Ba3SnTi2O9 (P-3m1)

This crystal was derived from Ba3ZrTi2O9 (P3m1; itself made from BaTiO3 by substitution) by replacing Zr by Sn.

Method
Structure relaxed by HSE06 in our DFT code. Also run on that structure: local-orbital PBEsol+U (SIESTA; U = 2.5 eV on Ti 3d). Relaxed separately: r2SCAN (our DFT code) and the machine-learned potential SevenNet-0.

Computing times, on virtual CPUs of a shared AMD EPYC server
Method | k-points | One run
HSE06 (our DFT code) | 5×5×4 | 44 s on 4 CPUs
r2SCAN (our DFT code) | 5×5×4 | 44 s on 1 CPU
PBEsol+U (SIESTA) | 5×5×4 | not given
mBJ (VASP) | 5×5×4 | not given
HSE12s (our DFT code) | 3×3×2 | 51 s on 1 CPU
SevenNet-0 | n/a | under 1 s on 1 CPU
One run is the wall time to compute the 15-atom cell from scratch, at fixed geometry with those k-points, plus any analysis of its bands, orbitals and charges, which differs between methods.

Structure
{"space_group": "P-3m1 (No. 164)", "abc_angstrom": [5.69, 5.69, 6.972], "angles": [90, 90, 120], "sites": [["O", "6i", 0.1708, 0.3417, 0.3274], ["O", "3e", 0, 0.5, 0], ["Ti", "2d", 0.3333, 0.6667, 0.1636], ["Sn", "1b", 0, 0, 0.5], ["Ba", "2d", 0.6667, 0.3333, 0.3301], ["Ba", "1a", 0, 0, 0]]}

Ti has 6 O at 1.97 to 2.00 Å; Sn has 6 O at 2.07 Å.

Stability
At 0 K, PBEsol in our DFT code finds no imaginary vibration at the zone centre, though SevenNet-0 finds it unstable, with imaginary vibration at the zone centre (down to 106i cm⁻¹).

Properties
Property | Method and value
Band gap (eV) | HSE06 gives 4.10, r2SCAN gives 2.89, PBEsol+U gives 2.75
Formation energy (eV/atom) | HSE06 gives −2.904, r2SCAN gives −3.094, SevenNet-0 gives −2.835
Volume per atom (Å³) | HSE06 gives 13.03, r2SCAN gives 13.18, SevenNet-0 gives 13.63
Bulk modulus (GPa) | SevenNet-0 gives 155
Shear modulus (GPa) | SevenNet-0 gives 94
Debye temperature from elasticity (K) | SevenNet-0 gives 536
Highest TO phonon at Γ (cm⁻¹) | SevenNet-0 gives 715

In HSE06 the gap is indirect.